Crystal record: W4Sn2Te7SSe4 (P1)

W4Sn2Te7SSe4 was modelled from W2SnS4Se2 (Cm; itself made from WS2 by substitution) by replacing 87.5% of the S by Te in an ordered pattern.

Structure relaxed by rev-vdW-DF2 in the program VASP. Also run on that structure: r2SCAN+rVV10 (VASP).

Computing times, on virtual CPUs of a shared Intel Xeon server
Method | k-points | One run
rev-vdW-DF2 (VASP) | 6×5×4 | 4.1 min on 16 CPUs
r2SCAN+rVV10 (VASP) | 6×5×4 | 12 min on 16 CPUs
HSE06 (VASP) | 3×3×2 | 46 min on 16 CPUs
One run is the wall time to compute the 18-atom cell from scratch, at fixed geometry with those k-points, plus any analysis of its bands, orbitals and charges, which differs between methods.

The formation energy's elemental references include the S8 molecule. The density of states is a broadened average over interpolated bands, and can be 20% or more from the value at the Fermi level itself.

The crystal is triclinic (P1). Its primitive cell in POSCAR format:
W4Sn2Te7SSe4
1.0
-0.0046 6.9398 0
2.1315 -3.4712 -6.7097
-9.927 1.7419 -0.0961
Te S Se Sn W
7 1 4 2 4
Direct
0.7545 0.3005 0.5795
0.2464 0.2803 0.575
0.9952 0.722 0.4603
0.3181 0.7136 0.1678
0.8127 0.7149 0.1677
0.89 0.2644 0.9719
0.3886 0.2615 0.9704
0.5274 0.787 0.4627
0.0559 0.248 0.2721
0.5571 0.2499 0.2728
0.1644 0.7611 0.8719
0.6622 0.7613 0.8711
0.8184 0.9874 0.6698
0.3315 0.985 0.6694
0.6731 0.0067 0.3179
0.1749 0.0029 0.3094
0.9889 0.9948 0.0316
0.4904 0.9951 0.0336

Property | Method and value
Formation energy (eV/atom) | rev-vdW-DF2 gives −0.123
Volume per atom (Å³) | rev-vdW-DF2 gives 25.76
Density of states within 0.4 eV of E_F (states/eV per atom) | rev-vdW-DF2 gives 0.40, r2SCAN+rVV10 gives 0.34

It has no band gap in rev-vdW-DF2, and the states at the Fermi level are mainly W d and Te p.